Computed properties of LiIrO2 (P-3m1)

LiIrO2 was derived from NaIrS2 (P-3m1) by replacing Na by Li, then replacing S by O.

How was it computed?
Our DFT code relaxed the cell in r2SCAN, with our DFT code's soft PAW datasets, plane waves to 500 eV, Gaussian smearing of 0.02 eV. That geometry also served for the hybrid HSE06 (our DFT code). A copy was also relaxed with PBEsol (VASP).

Computing times, on virtual CPUs of a shared AMD EPYC server
Method | k-points | One run
r2SCAN (our DFT code) | 10×10×6 | 17 s on 1 CPU
PBEsol (VASP) | 10×10×6 | not given
TASK (VASP) | 10×10×6 | not given
r2SCAN+D3(BJ)-ATM (our DFT code) | 10×10×6 | 8.7 s on 1 CPU
TPSSh (VASP) | 6×6×3 | not given
HSE06 (our DFT code) | 6×6×3 | 17 s on 1 CPU
RPA@r2SCAN (VASP) | n/a | not given
One run is the wall time to compute the 4-atom cell from scratch, at fixed geometry with those k-points, plus any analysis of its bands, orbitals and charges, which differs between methods. The RPA's time for a cell covers about twenty starts of its program, on the primitive cell and several k-meshes, which count as one run.

A machine-learned potential finds that this structure, once disturbed, distorts and gains at least 51 meV per atom. Spin-orbit coupling is left out of the properties listed below, though the crystal holds Ir.

What does the calculation predict?
Property | r2SCAN | HSE06 | PBEsol
Band gap (eV) | 2.12 | 3.41 | 1.59
Formation energy (eV/atom) | −1.120 | n/a | −1.019
Volume per atom (Å³) | 10.29 | n/a | 10.34
Harmonic-mean electron mass (m_e) | 0.772 | n/a | 0.758
Long-wavelength refractive index | 2.36 | n/a | 2.54
Highest TO phonon at Γ (cm⁻¹) | 517 | n/a | 528

In r2SCAN the gap is nearly direct; the valence edge is mainly Ir d and O p. TASK in the program VASP disagrees on the harmonic-mean electron mass, giving 0.972 m_e.

What is known of its stability?
At 0 K, r2SCAN finds it unstable, with imaginary vibration at the zone centre (down to 176i cm⁻¹). The RPA's numerical error is about 5 meV per atom in a crystal with a clear gap and 15 in one without, or at times three times that, so it doesn't resolve smaller differences. In RPA@r2SCAN (VASP), at the r2SCAN geometry, this crystal's formation energy from the elements is −1.111 eV/atom.

Where are the atoms?
The crystal is trigonal (P-3m1). Its primitive cell in fractional coordinates:
a, b, c = 3.108, 3.108, 4.92 Å; α, β, γ = 90°, 90°, 120°
Li 0 0 0
O 0.3333 0.6667 0.2859
O 0.6667 0.3333 0.7141
Ir 0 0 0.5